Ti2InS (R-3m)

The starting structure is a calculated one from the Alexandria database (agm001927362).

We optimised the atoms and lattice with plane-wave r2SCAN in our DFT code, keeping the symmetry. For comparison we relaxed it with PBEsol (our DFT code), the machine-learned potential MACE-MPA-0 and the hybrid HSE06 (our DFT code).

Computing times, on virtual CPUs of a shared AMD EPYC server
Method | k-points | One run
r2SCAN (our DFT code) | 13×13×13 | 57 s on 1 CPU
r2SCAN (VASP) | 13×13×13 | not given
PBEsol (our DFT code) | 13×13×13 | 41 s on 1 CPU
MS0 (VASP) | 13×13×13 | not given
r2SCAN+SOC (our DFT code) | 13×13×13 | 2.4 min on 1 CPU
HSE06 (our DFT code) | 12×12×12 | 61 s on 12 CPUs
MACE-MPA-0 | n/a | under 1 s on 1 CPU
PBEsol+DMFT (w2dynamics) | 12×12×12 | not given
One run is the wall time to compute the 4-atom cell from scratch, at fixed geometry with those k-points, plus any analysis of its bands, orbitals and charges, which differs between methods. DMFT's k-points and times are for primitive cells, which can have fewer atoms, and one run covers its bands and all the iterations of its loop.

The formation energy's elemental references include the S8 molecule. HSE06 tends to make a metal's bands too wide and its moments too large, so a GGA is often nearer to measurement. The density of states is a broadened average over interpolated bands, and can be 20% or more from the value at the Fermi level itself. The k-mesh alone can make changes of about 3% in the density of states, so its trend here is hardly resolved.

Trigonal, R-3m (No. 166, hexagonal axes), with a = 3.398 Å, c = 21.327 Å
S 3b (0, 0, 1/2)
Ti 6c (0, 0, 0.2273)
In 3a (0, 0, 0)

Method | Formation energy (eV/atom) | Bulk modulus (GPa) | Density of states within 0.4 eV of E_F (states/eV per atom) | Shear modulus (GPa)
r2SCAN | −0.879 | n/a | 0.80 | n/a
PBEsol | −0.878 | 108 | 0.80 | 55
MACE-MPA-0 | −0.778 | 98 | n/a | 42
HSE06 | −0.812 | 106 | 0.62 | 51

At 0 K, PBEsol finds no imaginary vibration at the zone centre.